Relaxed structures: SiGe5N8

Biaxial strain was applied to SiGe5N8 in the (001) plane. Positive strain is tensile. Indices refer to the conventional cell of the ordered crystal (Pm). On the hexagonal axes of the simpler crystal in which Ge and Si aren't told apart, (001) is of the type {10-10}. The atoms and the rest of the lattice relaxed, so that the only stress is the imposed one.

SiGe5N8 (Pm), -0.8% biaxial strain in the (001) plane, relaxed in PBE (GPAW):
{"group": "Pm", "cell": {"a": 8.003, "b": 3.066, "c": 8.105, "beta": 119.53}, "sites": [["Ge", "1a", 0.4008, 0, 0.1735], ["Ge", "1a", 0.7617, 0, 0.5896], ["Ge", "1a", 0.8358, 0, 0.237], ["Ge", "1b", 0.1707, 0.5, 0.7625], ["Ge", "1b", 0.5925, 0.5, 0.8285], ["N", "1a", 0.0254, 0, 0.6894], ["N", "1a", 0.3033, 0, 0.3438], ["N", "1a", 0.6656, 0, 0.3306], ["N", "1a", 0.6689, 0, 0.975], ["N", "1b", 0.3221, 0.5, 0.0264], ["N", "1b", 0.331, 0.5, 0.658], ["N", "1b", 0.6968, 0.5, 0.6694], ["N", "1b", 0.9866, 0.5, 0.3043], ["Si", "1b", 0.2388, 0.5, 0.412]]}

SiGe5N8 (Pm), +0.8% biaxial strain in the (001) plane, relaxed in PBE (GPAW):
{"group": "Pm", "cell": {"a": 8.059, "b": 3.116, "c": 8.064, "beta": 119.42}, "sites": [["Ge", "1a", 0.1709, 0, 0.7682], ["Ge", "1a", 0.2277, 0, 0.4029], ["Ge", "1a", 0.5957, 0, 0.8336], ["Ge", "1b", 0.4113, 0.5, 0.1728], ["Ge", "1b", 0.7637, 0.5, 0.5906], ["N", "1a", 0.3333, 0, 0.6673], ["N", "1a", 0.3378, 0, 0.0294], ["N", "1a", 0.6915, 0, 0.6641], ["N", "1a", 0.9586, 0, 0.2962], ["N", "1b", 0.0279, 0.5, 0.7033], ["N", "1b", 0.2988, 0.5, 0.3273], ["N", "1b", 0.6746, 0.5, 0.3294], ["N", "1b", 0.6807, 0.5, 0.9823], ["Si", "1b", 0.8273, 0.5, 0.2324]]}

SiGe5N8 (Pm), +1.6% biaxial strain in the (001) plane, relaxed in PBE (GPAW):
{"group": "Pm", "cell": {"a": 8.036, "b": 3.14, "c": 8.042, "beta": 118.7}, "sites": [["Ge", "1a", 0.1704, 0, 0.7714], ["Ge", "1a", 0.2278, 0, 0.4038], ["Ge", "1a", 0.5942, 0, 0.8326], ["Ge", "1b", 0.4128, 0.5, 0.1738], ["Ge", "1b", 0.7638, 0.5, 0.5898], ["N", "1a", 0.3324, 0, 0.668], ["N", "1a", 0.3388, 0, 0.0313], ["N", "1a", 0.6904, 0, 0.6618], ["N", "1a", 0.9584, 0, 0.2927], ["N", "1b", 0.0281, 0.5, 0.7068], ["N", "1b", 0.3, 0.5, 0.3297], ["N", "1b", 0.6754, 0.5, 0.3287], ["N", "1b", 0.6799, 0.5, 0.9803], ["Si", "1b", 0.8276, 0.5, 0.2293]]}

SiGe5N8 (Pm), +1.6% biaxial strain in the (001) plane, other dimensions held, relaxed in PBE (GPAW):
{"group": "Pm", "cell": {"a": 8.114, "b": 3.14, "c": 8.12, "beta": 119.35}, "sites": [["Ge", "1a", 0.1726, 0, 0.7699], ["Ge", "1a", 0.2262, 0, 0.4029], ["Ge", "1a", 0.5959, 0, 0.832], ["Ge", "1b", 0.4109, 0.5, 0.1743], ["Ge", "1b", 0.7658, 0.5, 0.5907], ["N", "1a", 0.3335, 0, 0.6675], ["N", "1a", 0.3371, 0, 0.0312], ["N", "1a", 0.6938, 0, 0.6644], ["N", "1a", 0.957, 0, 0.2944], ["N", "1b", 0.0297, 0.5, 0.7038], ["N", "1b", 0.298, 0.5, 0.3284], ["N", "1b", 0.6743, 0.5, 0.3292], ["N", "1b", 0.6796, 0.5, 0.9808], ["Si", "1b", 0.8256, 0.5, 0.2305]]}
